Relaxed structures: Rb3ScBr6

In Rb3ScBr6, every Sc atom was replaced by Y, La or Lu. Each began in the structure of Rb3ScBr6, and the atoms and the lattice relaxed within its symmetry.

Rb3ScBr6 (R-3), relaxed in LDA (VASP):
{"group": "R-3", "cell": {"a": 8.188, "c": 17.982}, "sites": [["Br", "18f", 0.0421, 0.2792, 0.5836], ["Rb", "3a", 0, 0, 0], ["Rb", "6c", 0, 0, 0.2651], ["Sc", "3b", 0, 0, 0.5]]}

Rb3YBr6 (R-3), relaxed in PBEsol (our DFT code):
{"group": "R-3", "cell": {"a": 8.452, "c": 19.429}, "sites": [["Br", "18f", 0.0384, 0.2837, 0.5835], ["Rb", "3a", 0, 0, 0], ["Rb", "6c", 0, 0, 0.2763], ["Y", "3b", 0, 0, 0.5]]}

Rb3YBr6 (R-3), relaxed in LDA (VASP):
{"group": "R-3", "cell": {"a": 8.318, "c": 18.591}, "sites": [["Br", "18f", 0.0371, 0.2852, 0.5861], ["Rb", "3a", 0, 0, 0], ["Rb", "6c", 0, 0, 0.2711], ["Y", "3b", 0, 0, 0.5]]}

Rb3LaBr6 (R-3), relaxed in PBEsol (our DFT code):
{"group": "R-3", "cell": {"a": 8.55, "c": 20.271}, "sites": [["Br", "18f", 0.0337, 0.2885, 0.5862], ["La", "3b", 0, 0, 0.5], ["Rb", "3a", 0, 0, 0], ["Rb", "6c", 0, 0, 0.2826]]}

Rb3LaBr6 (R-3), relaxed in LDA (VASP):
{"group": "R-3", "cell": {"a": 8.415, "c": 19.469}, "sites": [["Br", "18f", 0.033, 0.2903, 0.5886], ["La", "3b", 0, 0, 0.5], ["Rb", "3a", 0, 0, 0], ["Rb", "6c", 0, 0, 0.2788]]}

Rb3LuBr6 (R-3), relaxed in PBEsol (our DFT code):
{"group": "R-3", "cell": {"a": 8.41, "c": 19.192}, "sites": [["Br", "18f", 0.0401, 0.2818, 0.5826], ["Lu", "3b", 0, 0, 0.5], ["Rb", "3a", 0, 0, 0], ["Rb", "6c", 0, 0, 0.2743]]}

Rb3LuBr6 (R-3), relaxed in LDA (VASP):
{"group": "R-3", "cell": {"a": 8.274, "c": 18.358}, "sites": [["Br", "18f", 0.039, 0.2833, 0.5851], ["Lu", "3b", 0, 0, 0.5], ["Rb", "3a", 0, 0, 0], ["Rb", "6c", 0, 0, 0.2689]]}

Rb3YBr6 (R-3), held on the lattice of Rb3ScBr6, relaxed in r2SCAN (our DFT code):
{"group": "R-3", "cell": {"a": 8.407, "c": 18.962}, "sites": [["Br", "18f", 0.0424, 0.2887, 0.5846], ["Rb", "3a", 0, 0, 0], ["Rb", "6c", 0, 0, 0.2668], ["Y", "3b", 0, 0, 0.5]]}

Rb3YBr6 (R-3), held on the lattice of Rb3ScBr6, relaxed in PBEsol (our DFT code):
{"group": "R-3", "cell": {"a": 8.321, "c": 18.81}, "sites": [["Br", "18f", 0.0403, 0.2878, 0.5849], ["Rb", "3a", 0, 0, 0], ["Rb", "6c", 0, 0, 0.2694], ["Y", "3b", 0, 0, 0.5]]}

Rb3YBr6 (R-3), held on the lattice of Rb3ScBr6, relaxed in LDA (VASP):
{"group": "R-3", "cell": {"a": 8.188, "c": 17.981}, "sites": [["Br", "18f", 0.0382, 0.2885, 0.5877], ["Rb", "3a", 0, 0, 0], ["Rb", "6c", 0, 0, 0.263], ["Y", "3b", 0, 0, 0.5]]}
